Relaxed structures: Hf3TaS6Se2

Biaxial strain was applied to a sheet of Hf3TaS6Se2 in its plane. Positive strain is tensile. Only the atoms relaxed in the strained cells.

A sheet of Hf3TaS6Se2, relaxed in PBEsol (GPAW):
12
Lattice="3.5441 0 0 0 12.2943 0 0 0 16.2941" pbc="T T F"
Se 0 2.006 6.509
S 1.772 5.179 6.666
S 0 8.28 6.69
S 1.772 11.177 6.684
Hf 1.772 3.115 8.147
Hf 0 6.195 8.134
Ta 1.772 9.213 8.161
Hf 0 12.221 8.153
S 0 4.138 9.605
S 1.772 7.238 9.628
S 0 10.145 9.618
Se 1.772 1.008 9.789

A sheet of Hf3TaS6Se2, +1.5% biaxial strain in its plane, relaxed in PBEsol (GPAW):
12
Lattice="3.5972 0 0 0 12.4788 0 0 0 16.2941" pbc="T T F"
Se 0 2.033 6.536
S 1.799 5.26 6.689
S 0 8.405 6.711
S 1.799 11.34 6.708
Hf 1.799 3.165 8.145
Hf 0 6.292 8.131
Ta 1.799 9.35 8.161
Hf 0 12.398 8.157
S 0 4.203 9.577
S 1.799 7.35 9.606
S 0 10.294 9.598
Se 1.799 1.023 9.764

A sheet of Hf3TaS6Se2, +3% biaxial strain in its plane, relaxed in PBEsol (GPAW):
12
Lattice="3.6504 0 0 0 12.6632 0 0 0 16.2941" pbc="T T F"
Se 0 2.061 6.563
S 1.825 5.342 6.713
S 0 8.529 6.733
S 1.825 11.503 6.733
Hf 1.825 3.216 8.142
Hf 0 6.389 8.129
Ta 1.825 9.486 8.162
Hf 0 12.574 8.162
S 0 4.267 9.548
S 1.825 7.463 9.583
S 0 10.443 9.578
Se 1.825 1.038 9.738

A sheet of Hf3TaS6Se2, +6% biaxial strain in its plane, relaxed in PBEsol (GPAW):
12
Lattice="3.7567 0 0 0 13.0321 0 0 0 16.2941" pbc="T T F"
Se 0 2.117 6.62
S 1.878 5.509 6.764
S 0 8.775 6.779
S 1.878 11.828 6.784
Hf 1.878 3.32 8.133
Hf 0 6.586 8.125
Ta 1.878 9.759 8.162
Hf 0 12.923 8.174
S 0 4.395 9.487
S 1.878 7.688 9.538
S 0 10.741 9.535
Se 1.878 1.067 9.683
